Relaxed structures: In2Ga2S3Se

In In2Ga2S3Se, every In atom was replaced by Ag, Au or Tl. Each began in the structure of In2Ga2S3Se, and the atoms and the lattice relaxed within its symmetry.

In2Ga2S3Se (R3m), relaxed in r2SCAN+D3(BJ) (VASP):
{"group": "R3m", "cell": {"a": 3.772, "c": 48.074}, "sites": [["Ga", "3a", 0, 0, 0.473], ["Ga", "3a", 0, 0, 0.5235], ["In", "3a", 0, 0, 0.0299], ["In", "3a", 0, 0, 0.9719], ["S", "3a", 0, 0, 0.1194], ["S", "3a", 0, 0, 0.3887], ["S", "3a", 0, 0, 0.6131], ["Se", "3a", 0, 0, 0.8806]]}

In2Ga2S3Se (R3m), relaxed in rev-vdW-DF2 (VASP):
{"group": "R3m", "cell": {"a": 3.801, "c": 48.057}, "sites": [["Ga", "3a", 0, 0, 0.4729], ["Ga", "3a", 0, 0, 0.5238], ["In", "3a", 0, 0, 0.03], ["In", "3a", 0, 0, 0.9717], ["S", "3a", 0, 0, 0.1188], ["S", "3a", 0, 0, 0.3891], ["S", "3a", 0, 0, 0.6124], ["Se", "3a", 0, 0, 0.8814]]}

In2Ga2S3Se (R3m), relaxed in HSE06+D3(BJ) (VASP):
{"group": "R3m", "cell": {"a": 3.724, "c": 46.616}, "sites": [["Ga", "3a", 0, 0, 0.4724], ["Ga", "3a", 0, 0, 0.5243], ["In", "3a", 0, 0, 0.0303], ["In", "3a", 0, 0, 0.9712], ["S", "3a", 0, 0, 0.1181], ["S", "3a", 0, 0, 0.3899], ["S", "3a", 0, 0, 0.6115], ["Se", "3a", 0, 0, 0.8823]]}

Ag2Ga2S3Se (R3m), unstable to distortion according to a learned potential, relaxed in r2SCAN+D3(BJ) (VASP):
{"group": "R3m", "cell": {"a": 3.85, "c": 43.836}, "sites": [["Ag", "3a", 0, 0, 0.0334], ["Ag", "3a", 0, 0, 0.9688], ["Ga", "3a", 0, 0, 0.4702], ["Ga", "3a", 0, 0, 0.5257], ["S", "3a", 0, 0, 0.1163], ["S", "3a", 0, 0, 0.382], ["S", "3a", 0, 0, 0.6199], ["Se", "3a", 0, 0, 0.8838]]}

Ag2Ga2S3Se (R3m), unstable to distortion according to a learned potential, relaxed in rev-vdW-DF2 (VASP):
{"group": "R3m", "cell": {"a": 3.873, "c": 44.09}, "sites": [["Ag", "3a", 0, 0, 0.0313], ["Ag", "3a", 0, 0, 0.9667], ["Ga", "3a", 0, 0, 0.4741], ["Ga", "3a", 0, 0, 0.5298], ["S", "3a", 0, 0, 0.3811], ["S", "3a", 0, 0, 0.6174], ["S", "3a", 0, 0, 0.8842], ["Se", "3a", 0, 0, 0.1154]]}

Au2Ga2S3Se (R3m), unstable to distortion according to a learned potential, relaxed in rev-vdW-DF2 (VASP):
{"group": "R3m", "cell": {"a": 3.882, "c": 44.293}, "sites": [["Au", "3a", 0, 0, 0.0336], ["Au", "3a", 0, 0, 0.9683], ["Ga", "3a", 0, 0, 0.4704], ["Ga", "3a", 0, 0, 0.5257], ["S", "3a", 0, 0, 0.1159], ["S", "3a", 0, 0, 0.3809], ["S", "3a", 0, 0, 0.6208], ["Se", "3a", 0, 0, 0.8844]]}

Tl2Ga2S3Se (R3m), relaxed in rev-vdW-DF2 (VASP):
{"group": "R3m", "cell": {"a": 3.853, "c": 47.995}, "sites": [["Ga", "3a", 0, 0, 0.4761], ["Ga", "3a", 0, 0, 0.5272], ["S", "3a", 0, 0, 0.3902], ["S", "3a", 0, 0, 0.6084], ["S", "3a", 0, 0, 0.8806], ["Se", "3a", 0, 0, 0.119], ["Tl", "3a", 0, 0, 0.029], ["Tl", "3a", 0, 0, 0.9695]]}

Tl2Ga2S3Se (R3m), relaxed in HSE06+D3(BJ) (VASP):
{"group": "R3m", "cell": {"a": 3.778, "c": 47.005}, "sites": [["Ga", "3a", 0, 0, 0.4726], ["Ga", "3a", 0, 0, 0.5242], ["S", "3a", 0, 0, 0.1189], ["S", "3a", 0, 0, 0.3912], ["S", "3a", 0, 0, 0.6102], ["Se", "3a", 0, 0, 0.8815], ["Tl", "3a", 0, 0, 0.0303], ["Tl", "3a", 0, 0, 0.9712]]}

Au2Ga2S3Se (R3m), held on the lattice of In2Ga2S3Se, relaxed in r2SCAN+D3(BJ) (VASP):
{"group": "R3m", "cell": {"a": 3.772, "c": 48.063}, "sites": [["Au", "3a", 0, 0, 0.0296], ["Au", "3a", 0, 0, 0.9683], ["Ga", "3a", 0, 0, 0.4765], ["Ga", "3a", 0, 0, 0.5273], ["S", "3a", 0, 0, 0.3774], ["S", "3a", 0, 0, 0.6206], ["S", "3a", 0, 0, 0.8811], ["Se", "3a", 0, 0, 0.1191]]}

Au2Ga2S3Se (R3m), held on the lattice of In2Ga2S3Se, relaxed in rev-vdW-DF2 (VASP):
{"group": "R3m", "cell": {"a": 3.801, "c": 48.05}, "sites": [["Au", "3a", 0, 0, 0.0297], ["Au", "3a", 0, 0, 0.9686], ["Ga", "3a", 0, 0, 0.4761], ["Ga", "3a", 0, 0, 0.5274], ["S", "3a", 0, 0, 0.3782], ["S", "3a", 0, 0, 0.6202], ["S", "3a", 0, 0, 0.8816], ["Se", "3a", 0, 0, 0.1182]]}
